Relaxed structures: Ga5AlP3As3

A uniaxial stress strained Ga5AlP3As3 along [100]. Positive strain is tensile. Indices refer to the conventional cell of the ordered crystal (Cm). The atoms and the rest of the lattice relaxed, so that the only stress is the imposed one.

Ga5AlP3As3 (Cm), -2% uniaxial strain along [100], relaxed in PBEsol:
{"group": "Cm", "cell": {"a": 16.742, "b": 3.955, "c": 7.908, "beta": 103.33}, "sites": [["Al", "2a", 0.1652, 0.5, 0.8381], ["As", "2a", 0.0838, 0.5, 0.5419], ["As", "2a", 0.2503, 0, 0.8747], ["As", "2a", 0.4167, 0.5, 0.2087], ["Ga", "2a", 0.0012, 0, 0.9956], ["Ga", "2a", 0.1682, 0.5, 0.3289], ["Ga", "2a", 0.3316, 0, 0.1707], ["Ga", "2a", 0.3351, 0, 0.6617], ["Ga", "2a", 0.4985, 0.5, 0.5036], ["P", "2a", 0.0829, 0.5, 0.0428], ["P", "2a", 0.2497, 0, 0.3752], ["P", "2a", 0.4167, 0.5, 0.7082]]}

Ga5AlP3As3 (Cm), -1% uniaxial strain along [100], relaxed in PBEsol:
{"group": "Cm", "cell": {"a": 16.912, "b": 3.942, "c": 7.884, "beta": 103.33}, "sites": [["Al", "2a", 0.1651, 0.5, 0.8382], ["As", "2a", 0.0837, 0.5, 0.5417], ["As", "2a", 0.2503, 0, 0.8744], ["As", "2a", 0.4166, 0.5, 0.2085], ["Ga", "2a", 0.0013, 0, 0.9959], ["Ga", "2a", 0.1682, 0.5, 0.3292], ["Ga", "2a", 0.3316, 0, 0.1708], ["Ga", "2a", 0.3352, 0, 0.6619], ["Ga", "2a", 0.4985, 0.5, 0.5036], ["P", "2a", 0.0829, 0.5, 0.0426], ["P", "2a", 0.2498, 0, 0.3751], ["P", "2a", 0.4167, 0.5, 0.7082]]}

Ga5AlP3As3 (Cm), +1% uniaxial strain along [100], relaxed in PBEsol:
{"group": "Cm", "cell": {"a": 17.254, "b": 3.917, "c": 7.84, "beta": 103.37}, "sites": [["Al", "2a", 0.1651, 0.5, 0.8384], ["As", "2a", 0.0835, 0.5, 0.5413], ["As", "2a", 0.2503, 0, 0.8738], ["As", "2a", 0.4165, 0.5, 0.2079], ["Ga", "2a", 0.0013, 0, 0.9965], ["Ga", "2a", 0.1683, 0.5, 0.3297], ["Ga", "2a", 0.3315, 0, 0.1709], ["Ga", "2a", 0.3353, 0, 0.6623], ["Ga", "2a", 0.4983, 0.5, 0.5038], ["P", "2a", 0.083, 0.5, 0.0424], ["P", "2a", 0.25, 0, 0.375], ["P", "2a", 0.4169, 0.5, 0.7081]]}

Ga5AlP3As3 (Cm), +2% uniaxial strain along [100], relaxed in PBEsol:
{"group": "Cm", "cell": {"a": 17.425, "b": 3.905, "c": 7.82, "beta": 103.42}, "sites": [["Al", "2a", 0.1651, 0.5, 0.8385], ["As", "2a", 0.0834, 0.5, 0.541], ["As", "2a", 0.2503, 0, 0.8735], ["As", "2a", 0.4164, 0.5, 0.2077], ["Ga", "2a", 0.0014, 0, 0.9968], ["Ga", "2a", 0.1683, 0.5, 0.33], ["Ga", "2a", 0.3314, 0, 0.1709], ["Ga", "2a", 0.3354, 0, 0.6626], ["Ga", "2a", 0.4983, 0.5, 0.5038], ["P", "2a", 0.0831, 0.5, 0.0422], ["P", "2a", 0.25, 0, 0.3749], ["P", "2a", 0.4169, 0.5, 0.708]]}

Ga5AlP3As3 (Cm), +2% uniaxial strain along [100], other dimensions held, relaxed in PBEsol:
12
Lattice="0.0002 3.9291 0 1.8513 0 -7.6496 -8.7123 1.9641 0.0004" pbc="T T T"
P -5.491 3.929 -7.328
Ga -1.402 1.964 -6.341
As 0.011 3.929 -6.06
Ga -4.54 3.929 -5.125
P -3.198 1.964 -4.783
Ga 0.889 3.929 -3.794
As -6.408 3.929 -3.51
Ga -2.245 1.964 -2.58
P -0.906 3.929 -2.235
Al -5.537 3.929 -1.235
As -4.117 1.964 -0.967
Ga -8.683 1.964 -0.024
